Trigonal Hg3Al2S6 from first principles

This crystal was derived from Zn3Al2S6 (R3) by replacing Zn by Hg.

Structure relaxed by r2SCAN in the program VASP. Also run on that structure: the hybrid HSE06@PBE (GPAW). Relaxed separately: PBEsol (VASP).

Computing times, on virtual CPUs of a shared server
Method | k-points | One run
r2SCAN (VASP) | 6×6×6 | not given
r2SCAN (GPAW) | 6×6×6 | 6.3 min on 8 CPUs
PBEsol (VASP) | 6×6×6 | not given
LAK (VASP) | 6×6×6 | not given
HSE06@PBE (GPAW) | 3×3×3 | 3.1 min on 4 CPUs
One run is the wall time to compute the 11-atom cell from scratch, at fixed geometry with those k-points, plus any analysis of its bands, orbitals and charges, which differs between methods.

Spin-orbit coupling is left out of the properties listed below, though the crystal holds Hg. The formation energy's elemental references include the S8 molecule.

The crystal is trigonal (R3). Its primitive cell in POSCAR format:
Hg3Al2S6
1.0
3.4958 2.0183 6.379
-3.4958 2.0183 6.379
0 -4.0366 6.379
Al S Hg
2 6 3
Direct
0.0048 0.0048 0.0048
0.6702 0.6702 0.6702
0.9135 0.2992 0.6853
0.6853 0.9135 0.2992
0.2992 0.6853 0.9135
0.7868 0.7868 0.7868
0.4311 0.4311 0.4311
0.1232 0.1232 0.1232
0.7954 0.2003 0.5065
0.5065 0.7954 0.2003
0.2003 0.5065 0.7954

Al has 4 S at 2.23 to 2.29 Å; Hg has 4 S at 2.47 to 2.63 Å.

Property | Method and value
Band gap (eV) | r2SCAN gives 1.50, HSE06@PBE gives 2.04, PBEsol gives 1.09
Formation energy (eV/atom) | r2SCAN gives −0.658, PBEsol gives −0.556
Volume per atom (Å³) | r2SCAN gives 24.55, PBEsol gives 23.97
Harmonic-mean electron mass (m_e) | r2SCAN gives 0.220, PBEsol gives 0.184
Harmonic-mean hole mass (m_e) | r2SCAN gives 0.70, PBEsol gives 0.60

In r2SCAN the gap is direct; the valence edge is mainly S p and Hg d; the conduction edge is mainly Hg s, S s and S p.

At 0 K, the machine-learned potential SevenNet-l3i5 finds no imaginary vibration at the zone centre.